Crystal record: Ag2HgSiTe4 (I-42m)

The starting structure is that of Cu2CdSiTe4 (I-42m), with Cd replaced by Hg and Cu replaced by Ag.

LDA: plane-wave DFT (VASP), gave the structure
MACE-MPA-0: machine-learned potential, relaxed for itself

Computing times, on virtual CPUs of a shared server
Method | k-points | One run
LDA (VASP) | 5×5×5 | 2.6 min on 1 CPU
MACE-MPA-0 | n/a | under 1 s on 1 CPU
One run is the wall time to compute the 8-atom cell from scratch, at fixed geometry with those k-points, plus any analysis of its bands, orbitals and charges, which differs between methods.

The crystal is tetragonal (I-42m). Its primitive cell in extended XYZ format, in Å:
8
Lattice="-3.1137 3.1137 6.1434 3.1137 -3.1137 6.1434 3.1137 3.1137 -6.1434" pbc="T T T"
Si 0 0 6.143
Ag 0 3.114 3.072
Ag 3.114 0 3.072
Te -1.43 1.43 7.678
Te 1.43 -1.43 7.678
Te 1.684 1.684 -1.534
Te 1.43 1.43 4.609
Hg 0 0 0

Si has 4 Te at 2.54 Å; Ag has 4 Te at 2.69 Å; Hg has 4 Te at 2.83 Å.

Method | Formation energy (eV/atom) | Volume per atom (Å³) | Bulk modulus (GPa) | Highest TO phonon at Γ (cm⁻¹)
LDA | −0.050 | 29.78 | 54 | 344
MACE-MPA-0 | −0.144 | 32.80 | 35 | 295

It has no band gap in LDA.

At 0 K, LDA finds no imaginary vibration at the zone centre.